Relaxed structures: Hf2SnSiO8

Biaxial strain was applied to Hf2SnSiO8 in the (100) plane. Positive strain is tensile. The atoms and the rest of the lattice relaxed, so that the only stress is the imposed one.

Hf2SnSiO8 (I-4m2), relaxed in r2SCAN:
{"group": "I-4m2", "cell": {"a": 6.703, "c": 6.378}, "sites": [["Hf", "2a", 0, 0, 0], ["Hf", "2c", 0, 0.5, 0.25], ["O", "8i", 0, 0.1817, 0.3272], ["O", "8i", 0, 0.3051, 0.9684], ["Si", "2b", 0, 0, 0.5], ["Sn", "2d", 0, 0.5, 0.75]]}

Hf2SnSiO8 (I-4m2), relaxed in r2SCAN+D3(BJ)-ATM:
{"group": "I-4m2", "cell": {"a": 6.692, "c": 6.371}, "sites": [["Hf", "2a", 0, 0, 0], ["Hf", "2c", 0, 0.5, 0.25], ["O", "8i", 0, 0.1818, 0.3272], ["O", "8i", 0, 0.3051, 0.9684], ["Si", "2b", 0, 0, 0.5], ["Sn", "2d", 0, 0.5, 0.75]]}

Hf2SnSiO8 (I-4m2), +1.5% biaxial strain in the (100) plane, relaxed in r2SCAN:
{"group": "Imm2", "cell": {"a": 6.617, "b": 6.804, "c": 6.474}, "sites": [["Hf", "2a", 0, 0, 0.9736], ["Hf", "2b", 0, 0.5, 0.254], ["O", "4c", 0.1807, 0, 0.6745], ["O", "4c", 0.1962, 0.5, 0.5334], ["O", "4d", 0, 0.1852, 0.3354], ["O", "4d", 0, 0.3057, 0.9689], ["Si", "2a", 0, 0, 0.4952], ["Sn", "2b", 0, 0.5, 0.7529]]}

Hf2SnSiO8 (I-4m2), +1.5% biaxial strain in the (100) plane, relaxed in PBEsol:
{"group": "Imm2", "cell": {"a": 6.617, "b": 6.803, "c": 6.461}, "sites": [["Hf", "2a", 0, 0, 0.9755], ["Hf", "2b", 0, 0.5, 0.2537], ["O", "4c", 0.1806, 0, 0.6764], ["O", "4c", 0.1955, 0.5, 0.5316], ["O", "4d", 0, 0.1849, 0.3322], ["O", "4d", 0, 0.3059, 0.9711], ["Si", "2a", 0, 0, 0.495], ["Sn", "2b", 0, 0.5, 0.7532]]}

Hf2SnSiO8 (I-4m2), +1.5% biaxial strain in the (100) plane, relaxed in r2SCAN+D3(BJ)-ATM:
{"group": "Imm2", "cell": {"a": 6.606, "b": 6.792, "c": 6.467}, "sites": [["Hf", "2a", 0, 0, 0.9739], ["Hf", "2b", 0, 0.5, 0.254], ["O", "4c", 0.1808, 0, 0.6744], ["O", "4c", 0.1962, 0.5, 0.5335], ["O", "4d", 0, 0.1853, 0.3351], ["O", "4d", 0, 0.3057, 0.969], ["Si", "2a", 0, 0, 0.4951], ["Sn", "2b", 0, 0.5, 0.7529]]}

Hf2SnSiO8 (I-4m2), +3% biaxial strain in the (100) plane, relaxed in r2SCAN:
{"group": "Imm2", "cell": {"a": 6.548, "b": 6.904, "c": 6.569}, "sites": [["Hf", "2a", 0, 0, 0.9618], ["Hf", "2b", 0, 0.5, 0.257], ["O", "4c", 0.1817, 0, 0.6738], ["O", "4c", 0.1966, 0.5, 0.5342], ["O", "4d", 0, 0.1866, 0.3412], ["O", "4d", 0, 0.3049, 0.9674], ["Si", "2a", 0, 0, 0.4929], ["Sn", "2b", 0, 0.5, 0.7553]]}

Hf2SnSiO8 (I-4m2), +3% biaxial strain in the (100) plane, relaxed in PBEsol:
{"group": "Imm2", "cell": {"a": 6.545, "b": 6.904, "c": 6.556}, "sites": [["Hf", "2a", 0, 0, 0.9625], ["Hf", "2b", 0, 0.5, 0.2566], ["O", "4c", 0.1815, 0, 0.6755], ["O", "4c", 0.196, 0.5, 0.5325], ["O", "4d", 0, 0.1867, 0.3384], ["O", "4d", 0, 0.3051, 0.97], ["Si", "2a", 0, 0, 0.4923], ["Sn", "2b", 0, 0.5, 0.7558]]}

Hf2SnSiO8 (I-4m2), +3% biaxial strain in the (100) plane, relaxed in r2SCAN+D3(BJ)-ATM:
{"group": "Imm2", "cell": {"a": 6.537, "b": 6.892, "c": 6.562}, "sites": [["Hf", "2a", 0, 0, 0.9621], ["Hf", "2b", 0, 0.5, 0.2569], ["O", "4c", 0.1818, 0, 0.6737], ["O", "4c", 0.1966, 0.5, 0.5343], ["O", "4d", 0, 0.1866, 0.3408], ["O", "4d", 0, 0.3049, 0.9676], ["Si", "2a", 0, 0, 0.4929], ["Sn", "2b", 0, 0.5, 0.7554]]}

Hf2SnSiO8 (I-4m2), +4.5% biaxial strain in the (100) plane, relaxed in r2SCAN:
{"group": "Imm2", "cell": {"a": 6.485, "b": 7.005, "c": 6.665}, "sites": [["Hf", "2a", 0, 0, 0.954], ["Hf", "2b", 0, 0.5, 0.2605], ["O", "4c", 0.1831, 0, 0.6731], ["O", "4c", 0.1968, 0.5, 0.5347], ["O", "4d", 0, 0.1869, 0.3461], ["O", "4d", 0, 0.3035, 0.9642], ["Si", "2a", 0, 0, 0.4919], ["Sn", "2b", 0, 0.5, 0.7573]]}

Hf2SnSiO8 (I-4m2), +4.5% biaxial strain in the (100) plane, relaxed in PBEsol:
{"group": "Imm2", "cell": {"a": 6.481, "b": 7.004, "c": 6.652}, "sites": [["Hf", "2a", 0, 0, 0.9544], ["Hf", "2b", 0, 0.5, 0.2599], ["O", "4c", 0.1829, 0, 0.6746], ["O", "4c", 0.1962, 0.5, 0.5331], ["O", "4d", 0, 0.1873, 0.3435], ["O", "4d", 0, 0.3039, 0.9672], ["Si", "2a", 0, 0, 0.491], ["Sn", "2b", 0, 0.5, 0.758]]}

Hf2SnSiO8 (I-4m2), +4.5% biaxial strain in the (100) plane, relaxed in r2SCAN+D3(BJ)-ATM:
{"group": "Imm2", "cell": {"a": 6.474, "b": 6.993, "c": 6.658}, "sites": [["Hf", "2a", 0, 0, 0.9544], ["Hf", "2b", 0, 0.5, 0.2603], ["O", "4c", 0.1832, 0, 0.673], ["O", "4c", 0.1968, 0.5, 0.5348], ["O", "4d", 0, 0.187, 0.3457], ["O", "4d", 0, 0.3035, 0.9645], ["Si", "2a", 0, 0, 0.4917], ["Sn", "2b", 0, 0.5, 0.7575]]}

Hf2SnSiO8 (I-4m2), +4.5% biaxial strain in the (100) plane, other dimensions held, relaxed in r2SCAN:
{"group": "Imm2", "cell": {"a": 6.703, "b": 7.005, "c": 6.665}, "sites": [["Hf", "2a", 0, 0, 0.956], ["Hf", "2b", 0, 0.5, 0.2594], ["O", "4c", 0.1796, 0, 0.6752], ["O", "4c", 0.1965, 0.5, 0.5325], ["O", "4d", 0, 0.1868, 0.3464], ["O", "4d", 0, 0.3052, 0.9647], ["Si", "2a", 0, 0, 0.4945], ["Sn", "2b", 0, 0.5, 0.7527]]}

Hf2SnSiO8 (I-4m2), +4.5% biaxial strain in the (100) plane, other dimensions held, relaxed in PBEsol:
{"group": "Imm2", "cell": {"a": 6.703, "b": 7.004, "c": 6.652}, "sites": [["Hf", "2a", 0, 0, 0.9567], ["Hf", "2b", 0, 0.5, 0.2586], ["O", "4c", 0.1794, 0, 0.677], ["O", "4c", 0.196, 0.5, 0.5306], ["O", "4d", 0, 0.187, 0.3438], ["O", "4d", 0, 0.3057, 0.9675], ["Si", "2a", 0, 0, 0.4939], ["Sn", "2b", 0, 0.5, 0.7531]]}

Hf2SnSiO8 (I-4m2), +4.5% biaxial strain in the (100) plane, other dimensions held, relaxed in r2SCAN+D3(BJ)-ATM:
{"group": "Imm2", "cell": {"a": 6.692, "b": 6.993, "c": 6.658}, "sites": [["Hf", "2a", 0, 0, 0.9566], ["Hf", "2b", 0, 0.5, 0.259], ["O", "4c", 0.1797, 0, 0.6751], ["O", "4c", 0.1966, 0.5, 0.5327], ["O", "4d", 0, 0.1868, 0.3459], ["O", "4d", 0, 0.3053, 0.965], ["Si", "2a", 0, 0, 0.4944], ["Sn", "2b", 0, 0.5, 0.7528]]}
